Computed properties of MgBe2Zn2Te5 (R3m)

This crystal was derived from MgBe2Zn2S5 (R3m; itself made from ZnS by substitution) by replacing S by Te.

The geometry is from r2SCAN (our DFT code, 500 eV cutoff) under symmetry constraints. Single-point runs followed with G0W0@r2SCAN (VASP).

Computing times, on virtual CPUs of a shared AMD EPYC server
Method | k-points | One run
r2SCAN (our DFT code) | 6×6×6 | 1.8 min on 1 CPU
TASK (VASP) | 6×6×6 | not given
LAK (VASP) | 6×6×6 | not given
HSE06 (our DFT code) | 4×4×4 | 76 s on 2 CPUs
DD-r2SCANH (our DFT code) | 4×4×4 | 66 s on 4 CPUs
G0W0@r2SCAN (VASP) | 3×3×3 | not given
One run is the wall time to compute the 10-atom cell from scratch, at fixed geometry with those k-points, plus any analysis of its bands, orbitals and charges, which differs between methods. One run of DD-r2SCANH (our DFT code) leaves out the run for its permittivity.

The G0W0@r2SCAN k-mesh misses a band edge, which was reached by a step of 0.34 eV along the r2SCAN bands. Spin-orbit coupling is left out of the properties listed below, though the crystal holds Te. For the thermal conductivity, force constants were fitted to randomly displaced supercells, with k-meshes of their own, for the phonons' Boltzmann equation with three-phonon, four-phonon and isotope scattering. The crystal is perfect, ordered and at its 0 K volume, and conduction and scattering by electrons are left out. With r2SCAN or PBEsol, half of about 90 measured crystals came within a fifth and nine in ten within a factor of 2, not counting the softest and most anharmonic, for which no value is given. A random alloy can conduct several times less than an ordered one, and tens of times less if its masses differ widely. A learned potential lacks long-range dipole forces, and is typically 10 to 25% from DFT.

data_MgBe2Zn2Te5
_symmetry_space_group_name_H-M 'R3m'
_symmetry_Int_Tables_number 160
_cell_length_a 4.231
_cell_length_b 4.231
_cell_length_c 52.548
_cell_angle_alpha 90
_cell_angle_beta 90
_cell_angle_gamma 120
loop_
_atom_site_label
_atom_site_fract_x
_atom_site_fract_y
_atom_site_fract_z
Be1 0 0 0.9984
Be2 0 0 0.6042
Mg1 0 0 0.2021
Te1 0 0 0.9518
Te2 0 0 0.5577
Te3 0 0 0.149
Te4 0 0 0.7474
Te5 0 0 0.3459
Zn1 0 0 0.7974
Zn2 0 0 0.3961

At 0 K, r2SCAN finds no imaginary vibration at the zone centre.

Property | r2SCAN | G0W0@r2SCAN
Band gap (eV) | 2.38 | 2.94
Formation energy (eV/atom) | −0.573 | n/a
Volume per atom (Å³) | 27.15 | n/a
Mean lattice thermal conductivity at 300 K (W/(m K)) | 11.8 | n/a

In r2SCAN the gap is direct; the valence edge is mainly Te p; the conduction edge is mainly Zn s and Te s. PBEsol in our DFT code disagrees on the formation energy, giving −0.415 eV/atom. The machine-learned potential PET-OMAD-S disagrees on the formation energy, giving −0.420 eV/atom.